Computed properties of Hf8Ni3Ge (P422)

Hf8Ni3Ge was modelled from Hf2Ge (I4/mcm) by replacing 75% of the Ge by Ni in an ordered pattern.

Method
We optimised the atoms and lattice with plane-wave r2SCAN in VASP, keeping the symmetry. For comparison we relaxed it with PBEsol (VASP) and the machine-learned potential MACE-MPA-0.

Computing times, on virtual CPUs of a shared Intel Xeon server
Method | k-points | One run
r2SCAN (VASP) | 6×5×5 | not given
r2SCAN (GPAW) | 6×5×5 | 4.8 min on 8 CPUs
PBEsol (VASP) | 6×5×5 | not given
MACE-MPA-0 | n/a | under 1 s on 1 CPU
PBEsol+DMFT (w2dynamics) | 8×6×6 | not given
One run is the wall time to compute the 12-atom cell from scratch, at fixed geometry with those k-points, plus any analysis of its bands, orbitals and charges, which differs between methods. DMFT's k-points and times are for primitive cells, which can have fewer atoms, and one run covers its bands and all the iterations of its loop.

In a related crystal, the density of states within 0.4 eV of E_F still moved on a denser k-mesh. The properties listed below are for a state with no moment on Ni. The density of states is a broadened average over interpolated bands, and can be 20% or more from the value at the Fermi level itself.

Structure
{"space_group": "P422 (No. 89)", "abc_angstrom": [6.456, 6.456, 5.212], "angles": [90, 90, 90], "sites": [["Ni", "1b", 0, 0, 0.5], ["Ge", "1c", 0.5, 0.5, 0], ["Ni", "1a", 0, 0, 0], ["Ni", "1d", 0.5, 0.5, 0.5], ["Hf", "8p", 0.3337, 0.1558, 0.2532]]}

Properties
Property | r2SCAN | PBEsol | MACE-MPA-0
Formation energy (eV/atom) | −0.394 | −0.413 | −0.403
Volume per atom (Å³) | 18.10 | 17.67 | 18.48
Bulk modulus (GPa) | n/a | n/a | 132
Density of states within 0.4 eV of E_F (states/eV per atom) | 1.06 | 1.13 | n/a

It has no band gap in r2SCAN. Dynamical mean-field theory (PBEsol+DMFT in w2dynamics; U = 8.5 eV and J = 0.93 eV on Ni d) describes the paramagnet at 600 K. Such results depend on U and J. The paramagnet is a Fermi liquid. It has a mass enhancement of 1.0 and no large unscreened d moment.

Stability
At 0 K, MACE-MPA-0 finds no imaginary vibration in a supercell of 24 atoms. Its r2SCAN energy of mixing from Hf2Ge and Hf2Ni in the I4/mcm structure is +36 meV/atom.